Relaxed structures: Fe2RhCo

Films of Fe2RhCo with (110) faces were cut to different thicknesses. Each has the bulk's composition, and bare surfaces. The in-plane lattice was held at the bulk's, and all atoms relaxed.

The (110) surface of Fe2RhCo (P4/mmm), 4.1 Å film, spin-polarized, relaxed in PBEsol (GPAW):
8
Lattice="5.8155 0 0 0 4.0805 0 0 0 15.0406" pbc="T T F"
Fe 1.369 2.04 6.501
Fe 4.446 2.04 6.501
Co 0 0 6.64
Rh 2.908 0 6.557
Co 0 2.04 8.401
Fe 1.369 0 8.54
Fe 4.446 0 8.54
Rh 2.908 2.04 8.483

The (110) surface of Fe2RhCo (P4/mmm), 6.1 Å film, spin-polarized, relaxed in PBEsol (GPAW):
12
Lattice="5.8155 0 0 0 4.0805 0 0 0 17.0811" pbc="T T F"
Rh 2.908 0 6.541
Fe 1.342 2.04 6.489
Fe 4.474 2.04 6.489
Co 0 0 6.631
Fe 1.38 0 8.541
Fe 4.436 0 8.541
Co 0 2.04 8.541
Rh 2.908 2.04 8.541
Co 0 0 10.45
Rh 2.908 0 10.54
Fe 1.342 2.04 10.592
Fe 4.474 2.04 10.592

The (110) surface of Fe2RhCo (P4/mmm), 8.2 Å film, spin-polarized, relaxed in PBEsol (GPAW):
16
Lattice="5.8155 0 0 0 4.0805 0 0 0 19.1217" pbc="T T F"
Fe 1.345 2.04 6.478
Fe 4.47 2.04 6.478
Co 0 0 6.636
Rh 2.908 0 6.554
Fe 1.37 0 8.531
Fe 4.445 0 8.531
Co 0 2.04 8.534
Rh 2.908 2.04 8.524
Co 0 0 10.588
Rh 2.908 0 10.598
Fe 1.37 2.04 10.591
Fe 4.445 2.04 10.591
Co 0 2.04 12.486
Fe 1.345 0 12.644
Fe 4.47 0 12.644
Rh 2.908 2.04 12.568
